Cr7Ge (I4/mmm)

This crystal was derived from V7Ge (I4/mmm) by replacing V by Cr.

How was it computed?
Quantum ESPRESSO relaxed the cell in PBEsol, with GBRV 1.5 ultrasoft PBEsol pseudopotentials, cutoffs of 50 Ry for the orbitals and 400 Ry for the density, and Gaussian smearing of 0.1 eV. That geometry also served for SOGGA11 (VASP). A copy was also relaxed with the machine-learned potential PET-OMat-S.

Computing times, on virtual CPUs of a shared Intel Xeon server
Method | k-points | One run
PBEsol (Quantum ESPRESSO) | 10×10×10 | 5.9 min on 16 CPUs
SOGGA11 (VASP) | 10×10×10 | not given
PET-OMat-S | n/a | under 1 s on 1 CPU
One run is the wall time to compute the 8-atom cell from scratch, at fixed geometry with those k-points, plus any analysis of its bands, orbitals and charges, which differs between methods.

SOGGA11 is a GGA of the Minnesota family, which keeps the gradient expansion to second order and was otherwise fitted to molecules. The density of states is a broadened average over interpolated bands, and can be 20% or more from the value at the Fermi level itself. The spins were started parallel, and another order may lie lower.

What does the calculation predict?
Property | Method and value
Formation energy (eV/atom) | PET-OMat-S gives 0.012
Volume per atom (Å³) | PET-OMat-S gives 11.99
Bulk modulus (GPa) | PET-OMat-S gives 138
Density of states at E_F (states/eV per atom) | SOGGA11 gives 0.83

What is known of its stability?
At 0 K, PET-OMat-S finds no imaginary vibration in a supercell of 64 atoms.

Where are the atoms?
The crystal is tetragonal, I4/mmm (No. 139), with a = 4.014 Å, c = 11.442 Å. Its sites are Cr 2a (0, 0, 0), 4e (0, 0, 0.2531), 8g (0, 1/2, 0.1307); Ge 2b (0, 0, 1/2).